Crystal record: WPt6Zn (P4/mmm)

The starting structure is a calculated one from the Open Quantum Materials Database.

r2SCAN: meta-GGA DFT (VASP), gave the structure
HSE06: hybrid DFT (VASP), at the r2SCAN geometry
SevenNet-0: machine-learned potential, relaxed for itself

Computing times, on virtual CPUs of a shared Intel Xeon server
Method | k-points | One run
r2SCAN (VASP) | 9×9×5 | not given
r2SCAN (GPAW) | 9×9×5 | 2.4 min on 8 CPUs
rMGGAC (VASP) | 9×9×5 | not given
SCAN (VASP) | 9×9×5 | not given
HSE06 (VASP) | 8×8×4 | not given
SevenNet-0 | n/a | under 1 s on 1 CPU
One run is the wall time to compute the 8-atom cell from scratch, at fixed geometry with those k-points, plus any analysis of its bands, orbitals and charges, which differs between methods. HSE06 (VASP) takes its exact exchange from every second k-point along each axis.

HSE06 tends to make a metal's bands too wide and its moments too large, so a GGA is often nearer to measurement. The density of states is a broadened average over interpolated bands, and can be 20% or more from the value at the Fermi level itself.

data_WPt6Zn
_symmetry_space_group_name_H-M 'P4/mmm'
_symmetry_Int_Tables_number 123
_cell_length_a 3.932
_cell_length_b 3.932
_cell_length_c 7.81
_cell_angle_alpha 90
_cell_angle_beta 90
_cell_angle_gamma 90
loop_
_atom_site_label
_atom_site_fract_x
_atom_site_fract_y
_atom_site_fract_z
Zn1 0 0 0.5
W1 0 0 0
Pt1 0.5 0.5 0
Pt2 0.5 0.5 0.5
Pt3 0 0.5 0.2446

Formation energy (eV/atom): r2SCAN gives −0.353, SevenNet-0 gives −0.339
Volume per atom (Å³): r2SCAN gives 15.09, SevenNet-0 gives 15.56
Bulk modulus (GPa): SevenNet-0 gives 213
Density of states at E_F (states/eV per atom): r2SCAN gives 0.48, HSE06 gives 0.28

It has no band gap in r2SCAN, and the states at the Fermi level are mainly Pt d and W d. It has none in HSE06 either.

At 0 K, SevenNet-0 finds no imaginary vibration in a supercell of 32 atoms.